Relaxed structures: In2S3

In a sheet of In2S3, a fraction x of the S atoms was replaced by Te. Every composition used one cell of 10 atoms with 6 of these sites, and the atoms and the in-plane lattice relaxed.

A sheet of In4TeS5, unstable to distortion according to a learned potential, relaxed in PBE (VASP):
10
Lattice="-5.93 3.4237 0 -1.936 -3.3533 0 0 0 19.256" pbc="T T F"
S -4.002 2.311 6.416
S -2.142 -0.999 6.479
In -6.043 1.254 7.483
In -2.127 1.228 7.806
S -3.933 0.035 9.628
Te 0 0 9.628
In -3.803 2.196 11.45
In -1.823 -1.183 11.773
S -5.724 1.069 12.777
S -1.928 1.113 12.84

A sheet of In2Te2S, relaxed in PBE (VASP):
10
Lattice="-6.2082 3.5843 0 -2.0361 -3.5266 0 0 0 19.4652" pbc="T T F"
Te -2.075 -1.153 6.387
Te -4.161 2.402 6.387
In -6.229 1.245 8.017
In -2.106 1.216 8.017
S -4.122 0.029 9.733
S 0 0 9.733
In -2.016 -1.187 11.448
In -4.102 2.368 11.448
Te -6.17 1.211 13.078
Te -2.048 1.182 13.078

A sheet of In4Te5S, unstable to distortion according to a learned potential, relaxed in PBE (VASP):
10
Lattice="-6.5498 3.7815 0 -2.0303 -3.5166 0 0 0 19.6744" pbc="T T F"
Te -2.437 -0.937 6.385
Te -4.458 2.574 6.372
In -6.791 1.576 7.682
In -2.45 1.415 8.153
Te 0 0 9.837
S -4.29 0.132 9.837
In -4.1 2.367 11.521
In -1.789 -1.311 11.992
Te -6.143 1.202 13.29
Te -2.091 1.207 13.302
